K2Pt4Se3S3 (Cm)

The starting structure is that of KPt2S3 (R-3m), with half of the S replaced by Se in one ordered arrangement.

We optimised the atoms and lattice with plane-wave PBE in GPAW, keeping the symmetry. We then ran the hybrid HSE06 (VASP) and mBJ (VASP) on the result. For comparison we relaxed it with the machine-learned potential MACE-MPA-0.

Computing times, on virtual CPUs of a shared server
Method | k-points | One run
PBE (GPAW) | 4×4×4 | 4.4 min on 2 CPUs
mBJ (VASP) | 4×4×4 | not given
HSE06 (VASP) | 2×2×2 | not given
MACE-MPA-0 | n/a | under 1 s on 1 CPU
One run is the wall time to compute the 12-atom cell from scratch, at fixed geometry with those k-points, plus any analysis of its bands, orbitals and charges, which differs between methods.

Spin-orbit coupling is left out of the properties listed below, though the crystal holds Pt. The formation energy's elemental references include the S8 molecule.

Band gap (eV): PBE gives 1.04, HSE06 gives 1.83, mBJ gives 1.52
Formation energy (eV/atom): PBE gives −0.663, MACE-MPA-0 gives −0.668
Volume per atom (Å³): PBE gives 25.29, MACE-MPA-0 gives 25.10
Bulk modulus (GPa): MACE-MPA-0 gives 29

In PBE the gap is direct; the valence edge is mainly Pt d and S p.

At 0 K, MACE-MPA-0 finds no imaginary vibration at the zone centre.

The crystal is monoclinic (Cm). Its primitive cell in POSCAR format:
K2Pt4Se3S3
1.0
6.367 -3.6701 -0.0065
6.367 3.6701 -0.0065
-4.2512 0 6.4988
S K Se Pt
3 2 3 4
Direct
0.7257 0.7257 0.6754
0.7787 0.2678 0.3205
0.2678 0.7787 0.3205
0.7105 0.7105 0.0927
0.3173 0.3173 0.9157
0.2181 0.7328 0.6893
0.7328 0.2181 0.6893
0.2609 0.2609 0.3063
0.4988 0.4988 0.4967
0.9875 0.4984 0.4973
0.0035 0.0035 0.4991
0.4984 0.9875 0.4973